Relaxed structures: Ti5Al2C3

The amount of B in Ti5Al2C3 was varied, by putting it in place of one C atom (site 1 of 2) in cells of 30 and 20 atoms. In each cell the atoms and the lattice relaxed.

Ti5Al2C3 (R-3m), relaxed in PBE (VASP):
{"group": "R-3m", "cell": {"a": 3.074, "c": 48.606}, "sites": [["Al", "6c", 0, 0, 0.4039], ["C", "3a", 0, 0, 0], ["C", "6c", 0, 0, 0.14], ["Ti", "3b", 0, 0, 0.5], ["Ti", "6c", 0, 0, 0.2154], ["Ti", "6c", 0, 0, 0.3098]]}

B substituting for C (site 1 of 2) in Ti5Al2C3 (R-3m), 11.1% B, relaxed in PBE (VASP):
30
Lattice="4.6251 -2.6703 0.0001 -0.0001 -5.3408 0.0001 1.5414 -0.8899 -16.2692" pbc="T T T"
C 4.625 -6.231 -16.261
C 3.083 -3.56 -16.261
C 1.541 -0.89 -16.261
Ti 3.083 -5.34 -15.119
Ti 1.542 -2.67 -15.117
Ti 4.625 -2.671 -15.117
Al 3.084 -7.116 -12.83
Al 1.544 -4.452 -12.83
Al 4.621 -4.454 -12.83
Ti 3.083 -5.341 -10.514
Ti 1.541 -2.671 -10.528
Ti 4.625 -2.67 -10.528
C 3.083 -3.561 -9.45
C 1.542 -0.89 -9.45
C 4.625 -6.231 -9.45
Ti 1.521 -4.438 -8.156
Ti 4.646 -4.438 -8.156
Ti 3.083 -1.804 -8.156
B 3.083 -5.34 -6.823
C 1.541 -2.67 -6.847
C 4.625 -2.67 -6.847
Ti 4.67 -6.257 -5.742
Ti 3.083 -3.508 -5.742
Ti 1.496 -0.916 -5.742
Al 1.541 -4.45 -3.424
Al 4.625 -4.451 -3.424
Al 3.084 -1.78 -3.424
Ti 1.542 -6.231 -1.136
Ti 4.624 -6.23 -1.136
Ti 3.084 -3.561 -1.136

B substituting for C (site 1 of 2) in Ti5Al2C3 (R-3m), 16.7% B, relaxed in PBE (VASP):
20
Lattice="-1.5422 2.6711 0 3.0843 0 0 0 -1.7807 -32.6185" pbc="T T T"
C 1.542 0.89 -32.539
Ti 1.542 -0.89 -31.396
Al 0 0 -29.114
Ti 1.542 -0.89 -26.814
C 1.542 0.89 -25.743
Ti 0 0 -24.449
C 1.542 -0.89 -23.155
Ti 1.542 0.89 -22.085
Al 0 0 -19.784
Ti 1.542 0.89 -17.503
C 1.542 -0.89 -16.36
Ti 0 0 -15.217
Al 1.542 0.89 -12.938
Ti 0 0 -10.631
C 0 1.781 -9.55
Ti 1.542 0.89 -8.263
B 0 0 -6.876
Ti 0 1.781 -5.667
Al 1.542 0.89 -3.345
Ti 0 1.781 -1.066
